Relaxed structures: NbTiAl10

In NbTiAl10, one Al atom in 30 (site 2 of 5) was replaced by Zn or Sn. All runs used one cell of 36 atoms, in which the atoms and the lattice relaxed.

Zn substituting for Al (site 2 of 5) in NbTiAl10 (P312), 1 in 30, relaxed in PBEsol (GPAW):
{"group": "R32", "cell": {"a": 8.606, "c": 26.963}, "sites": [["Al", "3a", 0, 0, 0], ["Al", "6c", 0, 0, 0.1668], ["Al", "6c", 0, 0, 0.3337], ["Al", "9d", 0, 0.6672, 0], ["Al", "9e", 0, 0.3332, 0.5], ["Al", "18f", 0.1076, 0.5526, 0.2497], ["Al", "18f", 0.1081, 0.5537, 0.583], ["Al", "18f", 0.1089, 0.5552, 0.9168], ["Nb", "9d", 0, 0.3329, 0], ["Ti", "9e", 0, 0.6672, 0.5], ["Zn", "3b", 0, 0, 0.5]]}

Sn substituting for Al (site 2 of 5) in NbTiAl10 (P312), 1 in 30, relaxed in PBEsol (GPAW):
{"group": "R32", "cell": {"a": 8.64, "c": 27.175}, "sites": [["Al", "3a", 0, 0, 0], ["Al", "6c", 0, 0, 0.1668], ["Al", "6c", 0, 0, 0.3335], ["Al", "9d", 0, 0.666, 0], ["Al", "9e", 0, 0.3461, 0.5], ["Al", "18f", 0.102, 0.5508, 0.2517], ["Al", "18f", 0.1079, 0.5534, 0.9167], ["Al", "18f", 0.1087, 0.556, 0.5835], ["Nb", "9d", 0, 0.3329, 0], ["Sn", "3b", 0, 0, 0.5], ["Ti", "9e", 0, 0.6699, 0.5]]}
